Relaxed structures: Cs2CaZn2S4

In Cs2CaZn2S4, a fraction x of the S atoms was replaced by Se. Every composition used one cell of 9 atoms with 4 of these sites, and the atoms and the lattice relaxed.

Cs2CaZn2S4 (C2/m), relaxed in WC (GPAW):
{"group": "C2/m", "cell": {"a": 15.302, "b": 3.996, "c": 7.957, "beta": 108.49}, "sites": [["Ca", "2a", 0, 0, 0], ["Cs", "4i", 0.13, 0, 0.5429], ["S", "4i", 0.026, 0.5, 0.776], ["S", "4i", 0.2034, 0, 0.1502], ["Zn", "4i", 0.1707, 0.5, 0.9725]]}

Cs2CaZn2S4 (C2/m), relaxed in PBE0 (our DFT code):
{"group": "C2/m", "cell": {"a": 15.587, "b": 4.057, "c": 8.089, "beta": 108.47}, "sites": [["Ca", "2a", 0, 0, 0], ["Cs", "4i", 0.1292, 0, 0.5411], ["S", "4i", 0.0279, 0.5, 0.781], ["S", "4i", 0.2036, 0, 0.1479], ["Zn", "4i", 0.1715, 0.5, 0.9731]]}

Cs2CaZn2S4 (C2/m), relaxed in vdW-DF-C09 (SIESTA):
{"group": "C2/m", "cell": {"a": 15.131, "b": 3.986, "c": 7.845, "beta": 107.96}, "sites": [["Ca", "2a", 0, 0, 0], ["Cs", "4i", 0.1319, 0, 0.544], ["S", "4i", 0.0239, 0.5, 0.7707], ["S", "4i", 0.2024, 0, 0.1548], ["Zn", "4i", 0.1703, 0.5, 0.9731]]}

Cs2CaZn2SeS3 (Cm), relaxed in PBEsol (our DFT code):
{"group": "Cm", "cell": {"a": 15.509, "b": 4.03, "c": 8.02, "beta": 108.44}, "sites": [["Ca", "2a", 0.4974, 0.5, 0.9967], ["Cs", "2a", 0.1288, 0, 0.5458], ["Cs", "2a", 0.375, 0.5, 0.4596], ["S", "2a", 0.0264, 0.5, 0.7766], ["S", "2a", 0.2957, 0.5, 0.849], ["S", "2a", 0.4731, 0, 0.2182], ["Se", "2a", 0.2034, 0, 0.1617], ["Zn", "2a", 0.1699, 0.5, 0.9677], ["Zn", "2a", 0.3303, 0, 0.0247]]}

Cs2CaZn2SeS3 (Cm), relaxed in r2SCAN (our DFT code):
{"group": "Cm", "cell": {"a": 15.708, "b": 4.079, "c": 8.153, "beta": 108.37}, "sites": [["Ca", "2a", 0.4976, 0.5, 0.9971], ["Cs", "2a", 0.1292, 0, 0.5437], ["Cs", "2a", 0.3743, 0.5, 0.4619], ["S", "2a", 0.0278, 0.5, 0.7802], ["S", "2a", 0.2961, 0.5, 0.8524], ["S", "2a", 0.4716, 0, 0.2148], ["Se", "2a", 0.2032, 0, 0.1576], ["Zn", "2a", 0.1701, 0.5, 0.9672], ["Zn", "2a", 0.3302, 0, 0.0251]]}

Cs2CaZn2SeS3 (Cm), relaxed in vdW-DF-C09 (SIESTA):
{"group": "Cm", "cell": {"a": 15.348, "b": 4.03, "c": 7.897, "beta": 108.02}, "sites": [["Ca", "2a", 0.0019, 0, 0.002], ["Cs", "2a", 0.1273, 0, 0.5415], ["Cs", "2a", 0.3699, 0.5, 0.4517], ["S", "2a", 0.0243, 0.5, 0.7749], ["S", "2a", 0.2033, 0, 0.1559], ["S", "2a", 0.4767, 0, 0.2287], ["Se", "2a", 0.2974, 0.5, 0.835], ["Zn", "2a", 0.1684, 0.5, 0.9768], ["Zn", "2a", 0.3308, 0, 0.0335]]}

Cs2CaZn2Se2S2 (C2/m), relaxed in PBEsol (our DFT code):
{"group": "C2/m", "cell": {"a": 15.389, "b": 4.08, "c": 8.188, "beta": 108.72}, "sites": [["Ca", "2a", 0, 0, 0], ["Cs", "4i", 0.1361, 0, 0.5497], ["S", "4i", 0.2023, 0, 0.1431], ["Se", "4i", 0.0218, 0.5, 0.7666], ["Zn", "4i", 0.1723, 0.5, 0.9738]]}

Cs2CaZn2Se2S2 (C2/m), relaxed in r2SCAN (our DFT code):
{"group": "C2/m", "cell": {"a": 15.594, "b": 4.132, "c": 8.324, "beta": 108.68}, "sites": [["Ca", "2a", 0, 0, 0], ["Cs", "4i", 0.1363, 0, 0.5473], ["S", "4i", 0.2022, 0, 0.1396], ["Se", "4i", 0.0234, 0.5, 0.7705], ["Zn", "4i", 0.1727, 0.5, 0.9729]]}

Cs2CaZn2Se2S2 (C2/m), relaxed in WC (GPAW):
{"group": "C2/m", "cell": {"a": 15.403, "b": 4.081, "c": 8.184, "beta": 108.72}, "sites": [["Ca", "2a", 0, 0, 0], ["Cs", "4i", 0.1362, 0, 0.5496], ["S", "4i", 0.2024, 0, 0.1433], ["Se", "4i", 0.0219, 0.5, 0.7662], ["Zn", "4i", 0.1723, 0.5, 0.9738]]}

Cs2CaZn2Se2S2 (C2/m), relaxed in r2SCAN+SOC (our DFT code):
{"group": "C2/m", "cell": {"a": 15.593, "b": 4.131, "c": 8.323, "beta": 108.68}, "sites": [["Ca", "2a", 0, 0, 0], ["Cs", "4i", 0.1363, 0, 0.5473], ["S", "4i", 0.2021, 0, 0.1396], ["Se", "4i", 0.0234, 0.5, 0.7704], ["Zn", "4i", 0.1727, 0.5, 0.9729]]}

Cs2CaZn2Se2S2 (C2/m), relaxed in PBE0 (our DFT code):
{"group": "C2/m", "cell": {"a": 15.707, "b": 4.146, "c": 8.339, "beta": 108.9}, "sites": [["Ca", "2a", 0, 0, 0], ["Cs", "4i", 0.1346, 0, 0.5479], ["S", "4i", 0.2028, 0, 0.1404], ["Se", "4i", 0.0236, 0.5, 0.7714], ["Zn", "4i", 0.1731, 0.5, 0.9739]]}

Cs2CaZn2Se2S2 (C2/m), relaxed in vdW-DF-C09 (SIESTA):
{"group": "C2/m", "cell": {"a": 15.174, "b": 4.082, "c": 8.035, "beta": 107.89}, "sites": [["Ca", "2a", 0, 0, 0], ["Cs", "4i", 0.1392, 0, 0.5505], ["S", "4i", 0.2013, 0, 0.1482], ["Se", "4i", 0.0192, 0.5, 0.7609], ["Zn", "4i", 0.1716, 0.5, 0.9754]]}

Cs2CaZn2Se3S (Cm), relaxed in PBEsol (our DFT code):
{"group": "Cm", "cell": {"a": 15.612, "b": 4.116, "c": 8.237, "beta": 108.6}, "sites": [["Ca", "2a", 0.0034, 0, 0.0043], ["Cs", "2a", 0.1305, 0, 0.5463], ["Cs", "2a", 0.3653, 0.5, 0.4497], ["S", "2a", 0.2033, 0, 0.144], ["Se", "2a", 0.0227, 0.5, 0.772], ["Se", "2a", 0.2978, 0.5, 0.8446], ["Se", "2a", 0.4773, 0, 0.2331], ["Zn", "2a", 0.1715, 0.5, 0.9759], ["Zn", "2a", 0.3283, 0, 0.0301]]}

Cs2CaZn2Se3S (Cm), relaxed in r2SCAN (our DFT code):
{"group": "Cm", "cell": {"a": 15.826, "b": 4.167, "c": 8.371, "beta": 108.55}, "sites": [["Ca", "2a", 0.003, 0, 0.0036], ["Cs", "2a", 0.1311, 0, 0.5435], ["Cs", "2a", 0.3652, 0.5, 0.4523], ["S", "2a", 0.2031, 0, 0.1409], ["Se", "2a", 0.0246, 0.5, 0.7757], ["Se", "2a", 0.2979, 0.5, 0.8486], ["Se", "2a", 0.4757, 0, 0.229], ["Zn", "2a", 0.1717, 0.5, 0.9754], ["Zn", "2a", 0.3279, 0, 0.0309]]}

Cs2CaZn2Se3S (Cm), relaxed in vdW-DF-C09 (SIESTA):
{"group": "Cm", "cell": {"a": 15.409, "b": 4.122, "c": 8.074, "beta": 107.83}, "sites": [["Ca", "2a", 0.0022, 0, 0.002], ["Cs", "2a", 0.1342, 0, 0.5468], ["Cs", "2a", 0.363, 0.5, 0.4467], ["S", "2a", 0.2022, 0, 0.1499], ["Se", "2a", 0.0201, 0.5, 0.7647], ["Se", "2a", 0.2986, 0.5, 0.8416], ["Se", "2a", 0.4809, 0, 0.2381], ["Zn", "2a", 0.1694, 0.5, 0.9792], ["Zn", "2a", 0.3294, 0, 0.0309]]}

Cs2CaZn2Se4 (C2/m), relaxed in PBEsol (our DFT code):
{"group": "C2/m", "cell": {"a": 15.834, "b": 4.152, "c": 8.268, "beta": 108.45}, "sites": [["Ca", "2a", 0, 0, 0], ["Cs", "4i", 0.1296, 0, 0.5464], ["Se", "4i", 0.0234, 0.5, 0.7717], ["Se", "4i", 0.2034, 0, 0.1563], ["Zn", "4i", 0.1703, 0.5, 0.9723]]}

Cs2CaZn2Se4 (C2/m), relaxed in r2SCAN (our DFT code):
{"group": "C2/m", "cell": {"a": 16.059, "b": 4.203, "c": 8.407, "beta": 108.43}, "sites": [["Ca", "2a", 0, 0, 0], ["Cs", "4i", 0.1298, 0, 0.5439], ["Se", "4i", 0.0252, 0.5, 0.7756], ["Se", "4i", 0.2033, 0, 0.1526], ["Zn", "4i", 0.1707, 0.5, 0.9719]]}

Cs2CaZn2Se4 (C2/m), relaxed in r2SCAN+SOC (our DFT code):
{"group": "C2/m", "cell": {"a": 16.059, "b": 4.203, "c": 8.407, "beta": 108.44}, "sites": [["Ca", "2a", 0, 0, 0], ["Cs", "4i", 0.1299, 0, 0.5439], ["Se", "4i", 0.0252, 0.5, 0.7756], ["Se", "4i", 0.2032, 0, 0.1527], ["Zn", "4i", 0.1707, 0.5, 0.9719]]}

Cs2CaZn2Se4 (C2/m), relaxed in vdW-DF-C09 (SIESTA):
{"group": "C2/m", "cell": {"a": 15.641, "b": 4.168, "c": 8.103, "beta": 107.86}, "sites": [["Ca", "2a", 0, 0, 0], ["Cs", "4i", 0.1324, 0, 0.5506], ["Se", "4i", 0.0192, 0.5, 0.765], ["Se", "4i", 0.2024, 0, 0.1595], ["Zn", "4i", 0.1678, 0.5, 0.9728]]}
